Relaxed structures: Hf2CoGe2

In Hf2CoGe2, one Co atom in 6 was replaced by Fe, Ni or Ir. All runs used one cell of 30 atoms, in which the atoms and the lattice relaxed.

Hf2CoGe2 (Cmmm), relaxed in r2SCAN:
{"group": "Cmmm", "cell": {"a": 8.815, "b": 8.815, "c": 4.187}, "sites": [["Co", "4f", 0.25, 0.25, 0.5], ["Ge", "4h", 0.142, 0.5, 0.5], ["Ge", "4j", 0, 0.142, 0.5], ["Hf", "4g", 0.1699, 0, 0], ["Hf", "4i", 0, 0.3301, 0]]}

Hf2CoGe2 (Cmmm), relaxed in PBEsol:
{"group": "Cmmm", "cell": {"a": 8.77, "b": 8.771, "c": 4.164}, "sites": [["Co", "4f", 0.25, 0.25, 0.5], ["Ge", "4h", 0.1426, 0.5, 0.5], ["Ge", "4j", 0, 0.1426, 0.5], ["Hf", "4g", 0.1693, 0, 0], ["Hf", "4i", 0, 0.3307, 0]]}

Hf2CoGe2 (Cmmm), relaxed in r2SCAN+rVV10:
{"group": "Cmmm", "cell": {"a": 8.787, "b": 8.787, "c": 4.174}, "sites": [["Co", "4f", 0.25, 0.25, 0.5], ["Ge", "4h", 0.1419, 0.5, 0.5], ["Ge", "4j", 0, 0.1419, 0.5], ["Hf", "4g", 0.1699, 0, 0], ["Hf", "4i", 0, 0.3301, 0]]}

Fe substituting for Co in Hf2CoGe2 (Cmmm), 1 in 6, spin-polarized, relaxed in r2SCAN:
{"group": "P-1", "cell": {"a": 7.594, "b": 7.595, "c": 9.977, "alpha": 69.91, "beta": 69.92, "gamma": 74.06}, "sites": [["Co", "1a", 0, 0, 0], ["Co", "2i", 0.1688, 0.1691, 0.3316], ["Co", "2i", 0.3355, 0.3351, 0.6647], ["Fe", "1e", 0.5, 0.5, 0], ["Ge", "2i", 0.1208, 0.6218, 0.7435], ["Ge", "2i", 0.1355, 0.3655, 0.5001], ["Ge", "2i", 0.1986, 0.9693, 0.1667], ["Ge", "2i", 0.2112, 0.7117, 0.9231], ["Ge", "2i", 0.4554, 0.9551, 0.4099], ["Ge", "2i", 0.4681, 0.6988, 0.1666], ["Hf", "2i", 0.1099, 0.6089, 0.2166], ["Hf", "2i", 0.1587, 0.0076, 0.6662], ["Hf", "2i", 0.1751, 0.3269, 0.9998], ["Hf", "2i", 0.224, 0.7259, 0.4496], ["Hf", "2i", 0.4413, 0.9409, 0.8843], ["Hf", "2i", 0.4929, 0.3416, 0.3323]]}

Fe substituting for Co in Hf2CoGe2 (Cmmm), 1 in 6, spin-polarized, relaxed in PBEsol (doubtful: it relaxed to a cell whose proportions differ from the given one's by over 8%):
{"group": "P-1", "cell": {"a": 7.47, "b": 7.471, "c": 9.714, "alpha": 72.97, "beta": 72.97, "gamma": 71.96}, "sites": [["Co", "1a", 0, 0, 0], ["Co", "2i", 0.1663, 0.1657, 0.334], ["Co", "2i", 0.3332, 0.3336, 0.6668], ["Fe", "1e", 0.5, 0.5, 0], ["Ge", "2i", 0.1176, 0.6186, 0.7381], ["Ge", "2i", 0.1433, 0.3581, 0.4995], ["Ge", "2i", 0.1905, 0.9776, 0.1662], ["Ge", "2i", 0.213, 0.7142, 0.9277], ["Ge", "2i", 0.4533, 0.9528, 0.4046], ["Ge", "2i", 0.4748, 0.6922, 0.1669], ["Hf", "2i", 0.1115, 0.6116, 0.2191], ["Hf", "2i", 0.1633, 0.0033, 0.6658], ["Hf", "2i", 0.172, 0.3318, 0.9993], ["Hf", "2i", 0.2225, 0.7246, 0.4464], ["Hf", "2i", 0.4426, 0.9415, 0.8875], ["Hf", "2i", 0.4983, 0.3377, 0.3324]]}

Ni substituting for Co in Hf2CoGe2 (Cmmm), 1 in 6, relaxed in r2SCAN:
{"group": "P-1", "cell": {"a": 7.514, "b": 7.514, "c": 9.769, "alpha": 72.97, "beta": 72.97, "gamma": 71.97}, "sites": [["Co", "1a", 0, 0, 0], ["Co", "2i", 0.1683, 0.1685, 0.3319], ["Co", "2i", 0.3325, 0.3318, 0.6656], ["Ge", "2i", 0.1198, 0.6191, 0.7391], ["Ge", "2i", 0.1412, 0.358, 0.4998], ["Ge", "2i", 0.1921, 0.9742, 0.1671], ["Ge", "2i", 0.2113, 0.7161, 0.9276], ["Ge", "2i", 0.4525, 0.9528, 0.4055], ["Ge", "2i", 0.4763, 0.6925, 0.169], ["Hf", "2i", 0.11, 0.6102, 0.2201], ["Hf", "2i", 0.1633, 0.0031, 0.6668], ["Hf", "2i", 0.1697, 0.3293, 0], ["Hf", "2i", 0.2238, 0.7223, 0.447], ["Hf", "2i", 0.4435, 0.9428, 0.8871], ["Hf", "2i", 0.4971, 0.3359, 0.3336], ["Ni", "1e", 0.5, 0.5, 0]]}

Ni substituting for Co in Hf2CoGe2 (Cmmm), 1 in 6, relaxed in PBEsol:
{"group": "P-1", "cell": {"a": 7.474, "b": 7.475, "c": 9.717, "alpha": 72.99, "beta": 72.99, "gamma": 71.95}, "sites": [["Co", "1a", 0, 0, 0], ["Co", "2i", 0.1682, 0.1685, 0.3319], ["Co", "2i", 0.3323, 0.3319, 0.6658], ["Ge", "2i", 0.1195, 0.6189, 0.7386], ["Ge", "2i", 0.1418, 0.3574, 0.4997], ["Ge", "2i", 0.1913, 0.975, 0.1671], ["Ge", "2i", 0.2116, 0.7162, 0.9279], ["Ge", "2i", 0.4522, 0.9527, 0.405], ["Ge", "2i", 0.4768, 0.6919, 0.1689], ["Hf", "2i", 0.1101, 0.6105, 0.2205], ["Hf", "2i", 0.164, 0.0026, 0.6667], ["Hf", "2i", 0.1692, 0.33, 0.9999], ["Hf", "2i", 0.2236, 0.7221, 0.4466], ["Hf", "2i", 0.4435, 0.943, 0.8876], ["Hf", "2i", 0.4977, 0.3355, 0.3337], ["Ni", "1e", 0.5, 0.5, 0]]}

Ir substituting for Co in Hf2CoGe2 (Cmmm), 1 in 6, relaxed in r2SCAN:
{"group": "P-1", "cell": {"a": 7.529, "b": 7.531, "c": 9.792, "alpha": 72.9, "beta": 72.91, "gamma": 72.0}, "sites": [["Co", "1h", 0.5, 0.5, 0.5], ["Co", "2i", 0.1659, 0.169, 0.8341], ["Co", "2i", 0.3349, 0.3344, 0.1646], ["Ge", "2i", 0.1184, 0.6162, 0.2381], ["Ge", "2i", 0.1401, 0.3572, 0.0018], ["Ge", "2i", 0.1985, 0.9734, 0.6737], ["Ge", "2i", 0.2211, 0.7035, 0.4247], ["Ge", "2i", 0.4537, 0.9538, 0.9042], ["Ge", "2i", 0.4795, 0.6898, 0.6666], ["Hf", "2i", 0.1143, 0.6096, 0.7195], ["Hf", "2i", 0.1623, 0.001, 0.1653], ["Hf", "2i", 0.1669, 0.3275, 0.5015], ["Hf", "2i", 0.2269, 0.7194, 0.9473], ["Hf", "2i", 0.4413, 0.9415, 0.3882], ["Hf", "2i", 0.4956, 0.3361, 0.8368], ["Ir", "1b", 0, 0, 0.5]]}

Ir substituting for Co in Hf2CoGe2 (Cmmm), 1 in 6, relaxed in PBEsol:
{"group": "P-1", "cell": {"a": 7.491, "b": 7.492, "c": 9.744, "alpha": 72.84, "beta": 72.86, "gamma": 72.04}, "sites": [["Co", "1h", 0.5, 0.5, 0.5], ["Co", "2i", 0.166, 0.1691, 0.8343], ["Co", "2i", 0.3348, 0.3342, 0.1646], ["Ge", "2i", 0.1179, 0.6158, 0.2377], ["Ge", "2i", 0.1405, 0.3566, 0.0019], ["Ge", "2i", 0.1984, 0.9739, 0.674], ["Ge", "2i", 0.2214, 0.7031, 0.4248], ["Ge", "2i", 0.4535, 0.9538, 0.9037], ["Ge", "2i", 0.4804, 0.6891, 0.6665], ["Hf", "2i", 0.1147, 0.6102, 0.7196], ["Hf", "2i", 0.1625, 0.0003, 0.1655], ["Hf", "2i", 0.1662, 0.3276, 0.5016], ["Hf", "2i", 0.2269, 0.7192, 0.947], ["Hf", "2i", 0.4409, 0.9415, 0.3888], ["Hf", "2i", 0.496, 0.3357, 0.837], ["Ir", "1b", 0, 0, 0.5]]}

Ir substituting for Co in Hf2CoGe2 (Cmmm), 1 in 6, relaxed in r2SCAN+rVV10:
{"group": "P-1", "cell": {"a": 7.506, "b": 7.507, "c": 9.762, "alpha": 72.89, "beta": 72.9, "gamma": 72.01}, "sites": [["Co", "1h", 0.5, 0.5, 0.5], ["Co", "2i", 0.1659, 0.169, 0.8342], ["Co", "2i", 0.3347, 0.3343, 0.1647], ["Ge", "2i", 0.1184, 0.6162, 0.2382], ["Ge", "2i", 0.14, 0.3573, 0.0019], ["Ge", "2i", 0.1987, 0.9733, 0.6737], ["Ge", "2i", 0.2211, 0.7033, 0.4246], ["Ge", "2i", 0.4537, 0.9538, 0.9042], ["Ge", "2i", 0.4795, 0.6899, 0.6666], ["Hf", "2i", 0.1144, 0.6096, 0.7194], ["Hf", "2i", 0.1622, 0.001, 0.1654], ["Hf", "2i", 0.167, 0.3274, 0.5015], ["Hf", "2i", 0.2269, 0.7195, 0.9473], ["Hf", "2i", 0.4413, 0.9414, 0.3882], ["Hf", "2i", 0.4956, 0.3362, 0.8368], ["Ir", "1b", 0, 0, 0.5]]}
